Computed properties of In5GaAl2N4As4 (Pm)

In5GaAl2N4As4 was built from Ga3AlN2P2 (R3m; itself made from GaP by substitution) by replacing 83.3% of the Ga by In in an ordered pattern, then replacing P by As.

Structure relaxed by r2SCAN in the program VASP. Relaxed separately: PBEsol (VASP) and the machine-learned potential PET-MAD-S 1.6.

Computing times, on virtual CPUs of a shared Intel Xeon server
Method | k-points | One run
r2SCAN (VASP) | 9×5×3 | 3.6 min on 12 CPUs
PBEsol (VASP) | 9×5×3 | 2.7 min on 8 CPUs
TASK (VASP) | 9×5×3 | 24 min on 8 CPUs
PET-MAD-S 1.6 | n/a | under 1 s on 1 CPU
One run is the wall time to compute the 16-atom cell from scratch, at fixed geometry with those k-points, plus any analysis of its bands, orbitals and charges, which differs between methods.

The density of states is a broadened average over interpolated bands, and can be 20% or more from the value at the Fermi level itself.

Property | Method and value
Formation energy (eV/atom) | r2SCAN gives −0.263, PBEsol gives −0.131, PET-MAD-S 1.6 gives −0.260
Volume per atom (Å³) | r2SCAN gives 19.51, PBEsol gives 19.38, PET-MAD-S 1.6 gives 19.49
Bulk modulus (GPa) | PET-MAD-S 1.6 gives 88
Density of states within 0.4 eV of E_F (states/eV per atom) | r2SCAN gives 0.08, PBEsol gives 0.11

It has no band gap in r2SCAN.

At 0 K, PET-MAD-S 1.6 finds no imaginary vibration in a supercell of 64 atoms.

Monoclinic, Pm (No. 6), with a = 6.605 Å, b = 3.793 Å, c = 12.652 Å, β = 99.9°
N 1a (0.064, 0, 0.1929), 1b (0.560, 1/2, 0.1805), 1b (0.059, 1/2, 0.6746), 1a (0.558, 0, 0.6729)
Al 1b (0.008, 1/2, 0.5238), 1a (0.508, 0, 0.5230)
As 1a (0.815, 0, 0.4470), 1b (0.316, 1/2, 0.4486), 1a (0.330, 0, 0.9376), 1b (0.792, 1/2, 0.9315)
In 1a (0.010, 0, 0.0210), 1a (0.744, 0, 0.2358), 1b (0.247, 1/2, 0.2391), 1a (0.244, 0, 0.7250), 1b (0.739, 1/2, 0.7218)
Ga 1b (0.506, 1/2, 0.0247)